Crystal record: ZrTe2S6 (C2/m)

The starting structure is a calculated one from the Alexandria database (agm005689944).

Method
Structure relaxed by r2SCAN+D3(BJ) in our DFT code. Relaxed separately: the hybrid HSE06+D3(BJ) (our DFT code) and rVV10 (our DFT code).

Computing times, on virtual CPUs of a shared AMD EPYC server
Method | k-points | One run
r2SCAN+D3(BJ) (our DFT code) | 7×7×7 | 98 s on 1 CPU
r2SCAN+D3(BJ) (GPAW) | 7×7×7 | not given
rVV10 (our DFT code) | 7×7×7 | 70 s on 1 CPU
TM (VASP) | 7×7×7 | not given
TASK (GPAW) | 7×7×7 | not given
r2SCAN0 (our DFT code) | 4×4×4 | 2 min on 2 CPUs
HSE06+D3(BJ) (our DFT code) | 4×4×4 | 41 s on 2 CPUs
One run is the wall time to compute the 9-atom cell from scratch, at fixed geometry with those k-points, plus any analysis of its bands, orbitals and charges, which differs between methods. Semilocal runs correct the energies, forces and stresses of HSE06+D3(BJ) (our DFT code) for a coarse k-mesh, and a single run's time leaves them out.

Spin-orbit coupling is left out of the properties listed below, though the crystal holds Te. The formation energy's elemental references include the S8 molecule. HSE06+D3(BJ) (our DFT code): In tests on layered crystals, this functional made a layer's own lattice about 1% too small, and put the layers about 3% too close. The HSE06+D3(BJ) k-mesh is coarse, which can put its gap about 0.05 eV off.

Structure
Monoclinic, C2/m (No. 12), with a = 12.058 Å, b = 3.748 Å, c = 10.604 Å, β = 113.7°
S 4i (0.0046, 0, 0.7599), 4i (0.3360, 0, 0.4154), 4i (0.6616, 0, 0.0827)
Zr 2a (0, 0, 0)
Te 4i (0.6666, 0, 0.3308)

Zr has 6 S at 2.57 to 2.59 Å; Te has 6 S at 2.61 to 2.70 Å.

Properties
Property | r2SCAN+D3(BJ) | HSE06+D3(BJ) | rVV10
Band gap (eV) | 1.13 | 1.31 | 0.93
Formation energy (eV/atom) | −0.615 | −0.603 | −0.581
Volume per atom (Å³) | 24.37 | 22.98 | 25.01
Harmonic-mean electron mass (m_e) | n/a | 0.549 | 0.419
Highest TO phonon at Γ (cm⁻¹) | 314 | 328 | 296

In r2SCAN+D3(BJ) the gap is indirect; the valence edge is mainly S p; the conduction edge is mainly Te p and S p. r2SCAN0 typically makes a semiconductor's gap 0.7 eV too wide. The hybrid r2SCAN0 in our DFT code disagrees on the band gap, giving 2.13 eV.

Stability
At 0 K, r2SCAN+D3(BJ) finds it unstable, with imaginary vibration at the zone centre (down to 58i cm⁻¹).